Relaxed structures: Sc8In4Al4ON15

A second O atom was put on N sites at different distances from the first, in O-doped Sc2InAlN4. All runs used one cell of 32 atoms, in which the atoms and the lattice relaxed.

Sc8In4Al4ON15 (R3m), relaxed in r2SCAN:
{"group": "R3m", "cell": {"a": 6.266, "c": 30.808}, "sites": [["Al", "3a", 0, 0, 0.5015], ["Al", "9b", 0.0088, 0.5044, 0.5032], ["In", "3a", 0, 0, 0.752], ["In", "9b", 0.1695, 0.3389, 0.0842], ["N", "3a", 0, 0, 0.3734], ["N", "3a", 0, 0, 0.6231], ["N", "3a", 0, 0, 0.8707], ["N", "9b", 0.0004, 0.5002, 0.6231], ["N", "9b", 0.0008, 0.5004, 0.1317], ["N", "9b", 0.0024, 0.5012, 0.8699], ["N", "9b", 0.1675, 0.3351, 0.7085], ["O", "3a", 0, 0, 0.1326], ["Sc", "3a", 0, 0, 0.2473], ["Sc", "3a", 0, 0, 0.9985], ["Sc", "9b", 0.0003, 0.5001, 0.9983], ["Sc", "9b", 0.0009, 0.5005, 0.2481]]}

Sc8In4Al4ON15 (R3m), relaxed in PBEsol:
{"group": "R3m", "cell": {"a": 6.245, "c": 30.679}, "sites": [["Al", "3a", 0, 0, 0.4982], ["Al", "9b", 0.1705, 0.341, 0.83], ["In", "3a", 0, 0, 0.2481], ["In", "9b", 0.0058, 0.5029, 0.2494], ["N", "3a", 0, 0, 0.1289], ["N", "3a", 0, 0, 0.3769], ["N", "3a", 0, 0, 0.6272], ["N", "9b", 0.0016, 0.5008, 0.6253], ["N", "9b", 0.1669, 0.3337, 0.7102], ["N", "9b", 0.1672, 0.3344, 0.2015], ["N", "9b", 0.1677, 0.3354, 0.463], ["O", "3a", 0, 0, 0.8668], ["Sc", "3a", 0, 0, 0.0017], ["Sc", "3a", 0, 0, 0.7525], ["Sc", "9b", 0.1668, 0.3335, 0.3352], ["Sc", "9b", 0.1671, 0.3342, 0.0852]]}

Sc4In2Al2ON7 (Cm), close pair, relaxed in r2SCAN:
{"group": "Cm", "cell": {"a": 10.86, "b": 6.247, "c": 10.927, "beta": 109.46}, "sites": [["Al", "2a", 0.0086, 0.5, 0.4995], ["Al", "2a", 0.4968, 0.5, 0.5121], ["Al", "4b", 0.2507, 0.2615, 0.5053], ["In", "2a", 0.2523, 0.5, 0.2544], ["In", "2a", 0.2539, 0, 0.2522], ["In", "4b", 0.4987, 0.2463, 0.2501], ["N", "2a", 0.1219, 0.5, 0.8685], ["N", "2a", 0.1221, 0, 0.8685], ["N", "2a", 0.1319, 0.5, 0.3941], ["N", "2a", 0.3686, 0.5, 0.6107], ["N", "2a", 0.3737, 0, 0.1215], ["N", "2a", 0.3767, 0.5, 0.1279], ["N", "4b", 0.1198, 0.2489, 0.6076], ["N", "4b", 0.1253, 0.2489, 0.1269], ["N", "4b", 0.3727, 0.2494, 0.8685], ["N", "4b", 0.3834, 0.2473, 0.3989], ["O", "2a", 0.1429, 0, 0.4027], ["O", "2a", 0.3658, 0, 0.6103], ["Sc", "2a", 0.2459, 0, 0.7461], ["Sc", "2a", 0.2478, 0.5, 0.7461], ["Sc", "2a", 0.4975, 0, 0.9932], ["Sc", "2a", 0.4981, 0.5, 0.9946], ["Sc", "4b", 0.2477, 0.2499, 0.9938], ["Sc", "4b", 0.4996, 0.252, 0.7478]]}

Sc4In2Al2ON7 (Cm), close pair, relaxed in PBEsol:
{"group": "Cm", "cell": {"a": 10.809, "b": 6.234, "c": 10.876, "beta": 109.35}, "sites": [["Al", "2a", 0.0008, 0, 0.4881], ["Al", "2a", 0.4928, 0, 0.499], ["Al", "4b", 0.2491, 0.2376, 0.4941], ["In", "2a", 0.2468, 0.5, 0.7486], ["In", "2a", 0.2482, 0, 0.7461], ["In", "4b", 0.002, 0.2541, 0.7506], ["N", "2a", 0.124, 0, 0.8737], ["N", "2a", 0.1271, 0.5, 0.8804], ["N", "2a", 0.1304, 0, 0.388], ["N", "2a", 0.3686, 0, 0.6056], ["N", "2a", 0.3776, 0.5, 0.1315], ["N", "2a", 0.3779, 0, 0.1316], ["N", "4b", 0.1173, 0.2532, 0.6008], ["N", "4b", 0.127, 0.2506, 0.1315], ["N", "4b", 0.3753, 0.251, 0.8747], ["N", "4b", 0.3794, 0.2509, 0.3908], ["O", "2a", 0.1322, 0.5, 0.389], ["O", "2a", 0.3593, 0.5, 0.5953], ["Sc", "2a", 0.0021, 0, 0.006], ["Sc", "2a", 0.0026, 0.5, 0.0073], ["Sc", "2a", 0.2517, 0, 0.2537], ["Sc", "2a", 0.2534, 0.5, 0.2535], ["Sc", "4b", 0.2524, 0.25, 0.0066], ["Sc", "4b", 0.4998, 0.2523, 0.2522]]}

Sc4In2Al2ON7 (Cm), middle pair, relaxed in r2SCAN:
{"group": "Cm", "cell": {"a": 10.824, "b": 6.266, "c": 10.904, "beta": 109.09}, "sites": [["Al", "2a", 0.4961, 0, 0.4925], ["Al", "2a", 0.4984, 0.5, 0.49], ["Al", "4b", 0.2428, 0.2399, 0.4869], ["In", "2a", 0.2471, 0.5, 0.747], ["In", "2a", 0.2499, 0, 0.7405], ["In", "4b", 0.4982, 0.2409, 0.7436], ["N", "2a", 0.1263, 0.5, 0.8776], ["N", "2a", 0.1283, 0, 0.3891], ["N", "2a", 0.1328, 0.5, 0.3957], ["N", "2a", 0.3668, 0, 0.6018], ["N", "2a", 0.3764, 0, 0.1297], ["N", "2a", 0.3768, 0.5, 0.1301], ["N", "4b", 0.118, 0.2476, 0.6089], ["N", "4b", 0.1268, 0.2494, 0.13], ["N", "4b", 0.3757, 0.2513, 0.8718], ["N", "4b", 0.3794, 0.2519, 0.3921], ["O", "2a", 0.1258, 0, 0.878], ["O", "2a", 0.3758, 0.5, 0.6085], ["Sc", "2a", 0.0016, 0, 0.0083], ["Sc", "2a", 0.003, 0.5, 0.0069], ["Sc", "2a", 0.2513, 0, 0.2533], ["Sc", "2a", 0.2518, 0.5, 0.2571], ["Sc", "4b", 0.0008, 0.2507, 0.2548], ["Sc", "4b", 0.2542, 0.2531, 0.0088]]}

Sc4In2Al2ON7 (Cm), middle pair, relaxed in PBEsol:
{"group": "Cm", "cell": {"a": 10.795, "b": 6.238, "c": 10.867, "beta": 109.17}, "sites": [["Al", "2a", 0.4961, 0, 0.4919], ["Al", "2a", 0.499, 0.5, 0.4888], ["Al", "4b", 0.244, 0.2422, 0.4868], ["In", "2a", 0.2468, 0.5, 0.748], ["In", "2a", 0.2497, 0, 0.7408], ["In", "4b", 0.498, 0.2409, 0.7443], ["N", "2a", 0.1269, 0.5, 0.8795], ["N", "2a", 0.1285, 0, 0.388], ["N", "2a", 0.1321, 0.5, 0.3941], ["N", "2a", 0.3663, 0, 0.6013], ["N", "2a", 0.3767, 0, 0.13], ["N", "2a", 0.3771, 0.5, 0.1302], ["N", "4b", 0.1166, 0.2472, 0.6085], ["N", "4b", 0.1271, 0.2495, 0.1302], ["N", "4b", 0.3761, 0.2513, 0.8732], ["N", "4b", 0.3796, 0.2519, 0.3906], ["O", "2a", 0.1267, 0, 0.8805], ["O", "2a", 0.371, 0.5, 0.6053], ["Sc", "2a", 0.002, 0, 0.009], ["Sc", "2a", 0.0033, 0.5, 0.0076], ["Sc", "2a", 0.2516, 0, 0.2534], ["Sc", "2a", 0.2521, 0.5, 0.2565], ["Sc", "4b", 0.0012, 0.2507, 0.2548], ["Sc", "4b", 0.2544, 0.2529, 0.0093]]}

Sc4In2Al2ON7 (R3m), far pair, relaxed in r2SCAN:
{"group": "R3m", "cell": {"a": 6.256, "c": 30.907}, "sites": [["Al", "3a", 0, 0, 0.498], ["Al", "9b", 0.0041, 0.5021, 0.4982], ["In", "3a", 0, 0, 0.248], ["In", "9b", 0.0068, 0.5034, 0.2499], ["N", "3a", 0, 0, 0.3771], ["N", "3a", 0, 0, 0.6261], ["N", "9b", 0.0016, 0.5008, 0.6243], ["N", "9b", 0.0023, 0.5011, 0.8672], ["N", "9b", 0.1674, 0.3348, 0.7105], ["N", "9b", 0.1684, 0.3368, 0.4639], ["O", "3a", 0, 0, 0.13], ["O", "3a", 0, 0, 0.8663], ["Sc", "3a", 0, 0, 0.0021], ["Sc", "3a", 0, 0, 0.7518], ["Sc", "9b", 0.1667, 0.3335, 0.3354], ["Sc", "9b", 0.1692, 0.3384, 0.0842]]}

Sc4In2Al2ON7 (R3m), far pair, relaxed in PBEsol:
{"group": "R3m", "cell": {"a": 6.235, "c": 30.781}, "sites": [["Al", "3a", 0, 0, 0.5022], ["Al", "9b", 0.1688, 0.3375, 0.8354], ["In", "3a", 0, 0, 0.7518], ["In", "9b", 0.1701, 0.3402, 0.0832], ["N", "3a", 0, 0, 0.3733], ["N", "3a", 0, 0, 0.6229], ["N", "9b", 0.0015, 0.5007, 0.6228], ["N", "9b", 0.0029, 0.5015, 0.8699], ["N", "9b", 0.1673, 0.3347, 0.7085], ["N", "9b", 0.1677, 0.3354, 0.4663], ["O", "3a", 0, 0, 0.134], ["O", "3a", 0, 0, 0.8704], ["Sc", "3a", 0, 0, 0.2484], ["Sc", "3a", 0, 0, 0.9977], ["Sc", "9b", 0.0001, 0.5, 0.9978], ["Sc", "9b", 0.005, 0.5025, 0.2492]]}
